Relaxed structures: CsHSe

In CsHSe, every Cs atom was replaced by Li, Na or K. Each began in the structure of CsHSe, and the atoms and the lattice relaxed within its symmetry.

LiHSe (R3m), unstable to distortion according to a learned potential, relaxed in PBEsol (Quantum ESPRESSO):
{"group": "R3m", "cell": {"a": 4.232, "c": 8.838}, "sites": [["H", "3a", 0, 0, 0.6028], ["Li", "3a", 0, 0, 0.988], ["Se", "3a", 0, 0, 0.4335]]}

LiHSe (R3m), unstable to distortion according to a learned potential, relaxed in r2SCAN (VASP) (doubtful: it relaxed to a cell whose proportions differ from the given one's by over 8%):
{"group": "R3m", "cell": {"a": 4.391, "c": 10.048}, "sites": [["H", "3a", 0, 0, 0.5605], ["Li", "3a", 0, 0, 0.0497], ["Se", "3a", 0, 0, 0.4141]]}

NaHSe (R3m), relaxed in PBEsol (Quantum ESPRESSO):
{"group": "R3m", "cell": {"a": 4.622, "c": 9.17}, "sites": [["H", "3a", 0, 0, 0.6136], ["Na", "3a", 0, 0, 0.9599], ["Se", "3a", 0, 0, 0.4508]]}

NaHSe (R3m), relaxed in r2SCAN (VASP):
{"group": "R3m", "cell": {"a": 4.621, "c": 9.362}, "sites": [["H", "3a", 0, 0, 0.6101], ["Na", "3a", 0, 0, 0.9615], ["Se", "3a", 0, 0, 0.4527]]}

KHSe (R3m), relaxed in r2SCAN (VASP):
{"group": "R3m", "cell": {"a": 5.138, "c": 10.129}, "sites": [["H", "3a", 0, 0, 0.6042], ["K", "3a", 0, 0, 0.9612], ["Se", "3a", 0, 0, 0.4589]]}
